Relaxed structures: IrSbSe

In IrSbSe, one Ir atom in 8 was replaced by Fe or Ru. All runs used one cell of 24 atoms, in which the atoms and the lattice relaxed.

Fe substituting for Ir in IrSbSe (P213), 1 in 8, spin-polarized, relaxed in r2SCAN (VASP):
{"group": "R3", "cell": {"a": 8.802, "c": 21.508}, "sites": [["Fe", "3a", 0, 0, 0.1296], ["Ir", "3a", 0, 0, 0.627], ["Ir", "9b", 0.0028, 0.5054, 0.6243], ["Ir", "9b", 0.0028, 0.5057, 0.124], ["Sb", "3a", 0, 0, 0.3131], ["Sb", "3a", 0, 0, 0.8127], ["Sb", "9b", 0.0841, 0.4158, 0.2289], ["Sb", "9b", 0.0858, 0.419, 0.7302], ["Se", "3a", 0, 0, 0.4351], ["Se", "3a", 0, 0, 0.935], ["Se", "9b", 0.0057, 0.7554, 0.1868], ["Se", "9b", 0.007, 0.7533, 0.6882]]}

Fe substituting for Ir in IrSbSe (P213), 1 in 8, spin-polarized, relaxed in PBEsol (Quantum ESPRESSO):
{"group": "R3", "cell": {"a": 8.715, "c": 21.344}, "sites": [["Fe", "3a", 0, 0, 0.8685], ["Ir", "3a", 0, 0, 0.3716], ["Ir", "9b", 0.1622, 0.824, 0.2098], ["Ir", "9b", 0.1623, 0.824, 0.7095], ["Sb", "3a", 0, 0, 0.1881], ["Sb", "3a", 0, 0, 0.6876], ["Sb", "9b", 0.0835, 0.4164, 0.1043], ["Sb", "9b", 0.0906, 0.4216, 0.6023], ["Se", "3a", 0, 0, 0.0649], ["Se", "3a", 0, 0, 0.5647], ["Se", "9b", 0.0865, 0.673, 0.9785], ["Se", "9b", 0.0909, 0.6709, 0.4804]]}

Fe substituting for Ir in IrSbSe (P213), 1 in 8, spin-polarized, relaxed in HSE06 (VASP):
{"group": "R3", "cell": {"a": 8.753, "c": 21.395}, "sites": [["Fe", "3a", 0, 0, 0.1301], ["Ir", "3a", 0, 0, 0.6275], ["Ir", "9b", 0.0035, 0.5069, 0.6241], ["Ir", "9b", 0.0036, 0.5072, 0.1239], ["Sb", "3a", 0, 0, 0.3131], ["Sb", "3a", 0, 0, 0.8127], ["Sb", "9b", 0.0844, 0.4156, 0.2288], ["Sb", "9b", 0.0844, 0.4175, 0.7297], ["Se", "3a", 0, 0, 0.4349], ["Se", "3a", 0, 0, 0.9348], ["Se", "9b", 0.0063, 0.7538, 0.1874], ["Se", "9b", 0.008, 0.7538, 0.6884]]}

Ru substituting for Ir in IrSbSe (P213), 1 in 8, relaxed in r2SCAN (VASP):
{"group": "R3", "cell": {"a": 8.806, "c": 21.571}, "sites": [["Ir", "3a", 0, 0, 0.3728], ["Ir", "9b", 0.1636, 0.827, 0.7092], ["Ir", "9b", 0.1638, 0.8271, 0.2094], ["Ru", "3a", 0, 0, 0.8706], ["Sb", "3a", 0, 0, 0.1874], ["Sb", "3a", 0, 0, 0.6876], ["Sb", "9b", 0.0002, 0.2472, 0.9369], ["Sb", "9b", 0.0016, 0.2506, 0.4378], ["Se", "3a", 0, 0, 0.0649], ["Se", "3a", 0, 0, 0.5651], ["Se", "9b", 0.0868, 0.6731, 0.9785], ["Se", "9b", 0.0873, 0.6725, 0.4789]]}

Ru substituting for Ir in IrSbSe (P213), 1 in 8, relaxed in PBEsol (Quantum ESPRESSO):
{"group": "R3", "cell": {"a": 8.74, "c": 21.407}, "sites": [["Ir", "3a", 0, 0, 0.3713], ["Ir", "9b", 0.1618, 0.8232, 0.7096], ["Ir", "9b", 0.162, 0.8234, 0.2098], ["Ru", "3a", 0, 0, 0.8693], ["Sb", "3a", 0, 0, 0.1881], ["Sb", "3a", 0, 0, 0.6884], ["Sb", "9b", 0.0837, 0.4166, 0.1042], ["Sb", "9b", 0.0875, 0.4189, 0.6032], ["Se", "3a", 0, 0, 0.0646], ["Se", "3a", 0, 0, 0.565], ["Se", "9b", 0.0865, 0.6725, 0.9785], ["Se", "9b", 0.0874, 0.6718, 0.479]]}

Ru substituting for Ir in IrSbSe (P213), 1 in 8, relaxed in HSE06 (VASP):
{"group": "R3", "cell": {"a": 8.756, "c": 21.395}, "sites": [["Ir", "3a", 0, 0, 0.3723], ["Ir", "9b", 0.1629, 0.8257, 0.2095], ["Ir", "9b", 0.163, 0.8256, 0.7093], ["Ru", "3a", 0, 0, 0.8695], ["Sb", "3a", 0, 0, 0.1873], ["Sb", "3a", 0, 0, 0.6876], ["Sb", "9b", 0.0005, 0.2473, 0.9367], ["Sb", "9b", 0.002, 0.251, 0.4378], ["Se", "3a", 0, 0, 0.0651], ["Se", "3a", 0, 0, 0.5655], ["Se", "9b", 0.0874, 0.6746, 0.9785], ["Se", "9b", 0.0879, 0.6736, 0.479]]}
